Relaxed structures: KLiSn4Cl10

Hydrostatic pressure was applied to KLiSn4Cl10. The atoms and the lattice relaxed at each pressure.

KLiSn4Cl10 (I422), at 1.5 GPa, relaxed in r2SCAN (VASP):
{"group": "I422", "cell": {"a": 7.697, "c": 13.517}, "sites": [["Cl", "4e", 0, 0, 0.2296], ["Cl", "16k", 0.1544, 0.3113, 0.6085], ["K", "2a", 0, 0, 0], ["Li", "2b", 0, 0, 0.5], ["Sn", "8j", 0.1652, 0.3348, 0.25]]}

KLiSn4Cl10 (I422), at 1.5 GPa, relaxed in PBEsol (GPAW):
{"group": "I422", "cell": {"a": 7.54, "c": 13.287}, "sites": [["Cl", "4e", 0, 0, 0.2305], ["Cl", "16k", 0.152, 0.3145, 0.6075], ["K", "2a", 0, 0, 0], ["Li", "2b", 0, 0, 0.5], ["Sn", "8j", 0.1588, 0.3412, 0.25]]}

KLiSn4Cl10 (I422), at 3 GPa, relaxed in r2SCAN (VASP):
{"group": "I422", "cell": {"a": 7.578, "c": 13.243}, "sites": [["Cl", "4e", 0, 0, 0.2315], ["Cl", "16k", 0.1533, 0.3142, 0.6061], ["K", "2a", 0, 0, 0], ["Li", "2b", 0, 0, 0.5], ["Sn", "8j", 0.1618, 0.3382, 0.25]]}

KLiSn4Cl10 (I422), at 3 GPa, relaxed in PBEsol (GPAW):
{"group": "I422", "cell": {"a": 7.449, "c": 13.008}, "sites": [["Cl", "4e", 0, 0, 0.2329], ["Cl", "16k", 0.1514, 0.3174, 0.6048], ["K", "2a", 0, 0, 0], ["Li", "2b", 0, 0, 0.5], ["Sn", "8j", 0.1567, 0.3433, 0.25]]}

KLiSn4Cl10 (I422), at 4.5 GPa, relaxed in r2SCAN (VASP):
{"group": "I422", "cell": {"a": 7.486, "c": 13.04}, "sites": [["Cl", "4e", 0, 0, 0.2329], ["Cl", "16k", 0.1526, 0.3161, 0.6042], ["K", "2a", 0, 0, 0], ["Li", "2b", 0, 0, 0.5], ["Sn", "8j", 0.1593, 0.3407, 0.25]]}

KLiSn4Cl10 (I422), at 4.5 GPa, relaxed in PBEsol (GPAW):
{"group": "I422", "cell": {"a": 7.377, "c": 12.794}, "sites": [["Cl", "4e", 0, 0, 0.2349], ["Cl", "16k", 0.1509, 0.3195, 0.6029], ["K", "2a", 0, 0, 0], ["Li", "2b", 0, 0, 0.5], ["Sn", "8j", 0.1553, 0.3447, 0.25]]}
